Relaxed structures: TaTi2C2Si

The amount of W in TaTi2C2Si was varied, by putting it in place of one Ti atom (6-fold site) in cells of 36 and 12 atoms. In each cell the atoms and the lattice relaxed.

TaTi2C2Si (P-6m2), relaxed in vdW-DF-cx (VASP):
{"group": "P-6m2", "cell": {"a": 3.088, "c": 17.63}, "sites": [["C", "2h", "1/3", "2/3", 0.176], ["C", "2i", "2/3", "1/3", 0.3188], ["Si", "1a", 0, 0, 0], ["Si", "1b", 0, 0, 0.5], ["Ta", "2h", "1/3", "2/3", 0.3879], ["Ti", "2g", 0, 0, 0.2485], ["Ti", "2i", "2/3", "1/3", 0.1137]]}

TaTi2C2Si (P-6m2), relaxed in LAK (VASP):
{"group": "P-6m2", "cell": {"a": 3.125, "c": 17.741}, "sites": [["C", "2h", "1/3", "2/3", 0.176], ["C", "2i", "2/3", "1/3", 0.32], ["Si", "1a", 0, 0, 0], ["Si", "1b", 0, 0, 0.5], ["Ta", "2h", "1/3", "2/3", 0.3888], ["Ti", "2g", 0, 0, 0.2486], ["Ti", "2i", "2/3", "1/3", 0.113]]}

TaTi2C2Si (P-6m2), relaxed in PBE (CP2K):
{"group": "P-6m2", "cell": {"a": 3.107, "c": 17.686}, "sites": [["C", "2h", "1/3", "2/3", 0.176], ["C", "2i", "2/3", "1/3", 0.3199], ["Si", "1a", 0, 0, 0], ["Si", "1b", 0, 0, 0.5], ["Ta", "2h", "1/3", "2/3", 0.3881], ["Ti", "2g", 0, 0, 0.2489], ["Ti", "2i", "2/3", "1/3", 0.1139]]}

W substituting for Ti (6-fold site) in TaTi2C2Si (P-6m2), 25% W, relaxed in r2SCAN (VASP):
12
Lattice="1.5439 2.6741 0 1.5439 -2.6741 0 0 0 -17.8206" pbc="T T T"
Si 0 0 -17.798
Ti 1.544 0.891 -15.825
C 1.544 -0.891 -14.699
Ti 0 0 -13.418
C 1.544 0.891 -12.153
Ta 1.544 -0.891 -10.926
Si 0 0 -8.929
Ta 1.544 -0.891 -6.944
C 1.544 0.891 -5.675
W 0 0 -4.352
C 1.544 -0.891 -3.117
Ti 1.544 0.891 -1.997

W substituting for Ti (6-fold site) in TaTi2C2Si (P-6m2), 25% W, relaxed in LDA (Quantum ESPRESSO):
12
Lattice="1.5206 2.6337 0 1.5206 -2.6337 0 0 0 -17.6589" pbc="T T T"
Si 0 0 -17.63
Ti 1.521 0.878 -15.677
C 1.521 -0.878 -14.57
Ti 0 0 -13.309
C 1.521 0.878 -12.07
Ta 1.521 -0.878 -10.851
Si 0 0 -8.857
Ta 1.521 -0.878 -6.87
C 1.521 0.878 -5.61
W 0 0 -4.3
C 1.521 -0.878 -3.068
Ti 1.521 0.878 -1.971

W substituting for Ti (6-fold site) in TaTi2C2Si (P-6m2), 25% W, relaxed in vdW-DF-cx (VASP):
12
Lattice="1.5358 2.6601 0 1.5358 -2.6601 0 0 0 -17.8321" pbc="T T T"
Si 0 0 -17.807
Ti 1.536 0.887 -15.833
C 1.536 -0.887 -14.71
Ti 0 0 -13.436
C 1.536 0.887 -12.183
Ta 1.536 -0.887 -10.951
Si 0 0 -8.941
Ta 1.536 -0.887 -6.939
C 1.536 0.887 -5.667
W 0 0 -4.345
C 1.536 -0.887 -3.104
Ti 1.536 0.887 -1.994

W substituting for Ti (6-fold site) in TaTi2C2Si (P-6m2), 25% W, relaxed in LAK (VASP):
12
Lattice="1.5532 2.6902 0 1.5532 -2.6902 0 0 0 -17.8956" pbc="T T T"
Si 0 0 -17.879
Ti 1.553 0.897 -15.91
C 1.553 -0.897 -14.764
Ti 0 0 -13.478
C 1.553 0.897 -12.199
Ta 1.553 -0.897 -10.967
Si 0 0 -8.961
Ta 1.553 -0.897 -6.966
C 1.553 0.897 -5.695
W 0 0 -4.364
C 1.553 -0.897 -3.14
Ti 1.553 0.897 -1.998

W substituting for Ti (6-fold site) in TaTi2C2Si (P-6m2), 25% W, relaxed in PBE (CP2K):
12
Lattice="1.5455 2.6769 0 1.5455 -2.6769 0 0 0 -17.8476" pbc="T T T"
Si 0 0 -17.829
Ti 1.546 0.892 -15.839
C 1.546 -0.892 -14.719
Ti 0 0 -13.435
C 1.546 0.892 -12.168
Ta 1.546 -0.892 -10.953
Si 0 0 -8.94
Ta 1.546 -0.892 -6.939
C 1.546 0.892 -5.68
W 0 0 -4.368
C 1.546 -0.892 -3.135
Ti 1.546 0.892 -2.007
